Crystal record: Li6CdIn5 (P3m1)

The starting structure is that of LiIn (Fd-3m), with 1/6 of the In replaced by Cd in one ordered arrangement.

Structure relaxed by PBEsol in the program GPAW. Relaxed separately: the machine-learned potential MACE-MPA-0.

Computing times, on virtual CPUs of a shared server
Method | k-points | One run
PBEsol (GPAW) | 8×8×3 | 2.1 min on 2 CPUs
rSCAN (VASP) | 8×8×3 | not given
MACE-MPA-0 | n/a | under 1 s on 1 CPU
One run is the wall time to compute the 12-atom cell from scratch, at fixed geometry with those k-points, plus any analysis of its bands, orbitals and charges, which differs between methods.

A machine-learned potential finds that this structure, once disturbed, distorts and gains at least 9 meV per atom. The density of states is a broadened average over interpolated bands, and can be 20% or more from the value at the Fermi level itself. The orbitals' densities at the program's own Fermi level add up to more than the PBEsol density of states. Two such values in three are over 10% too low, and some by half.

The crystal is trigonal (P3m1). Its primitive cell in POSCAR format:
Li6CdIn5
1.0
2.3677 4.101 0
-4.7354 0 0
0 0 11.6859
Li Cd In
6 1 5
Direct
0.3333 0.6667 0.1703
0 0 0.2565
0 0 0.4964
0.6667 0.3333 0.5755
0.6667 0.3333 0.835
0.3333 0.6667 0.9157
0.6667 0.3333 0.3354
0 0 0.0003
0.6667 0.3333 0.0889
0.3333 0.6667 0.4128
0.3333 0.6667 0.663
0 0 0.7503

At 0 K, MACE-MPA-0 finds almost no stiffness against one strain.

Method | Formation energy (eV/atom) | Volume per atom (Å³) | Density of states within 0.4 eV of E_F (states/eV per atom)
PBEsol | −0.330 | 18.91 | 0.15
MACE-MPA-0 | −0.281 | 19.85 | n/a

It has no band gap in PBEsol.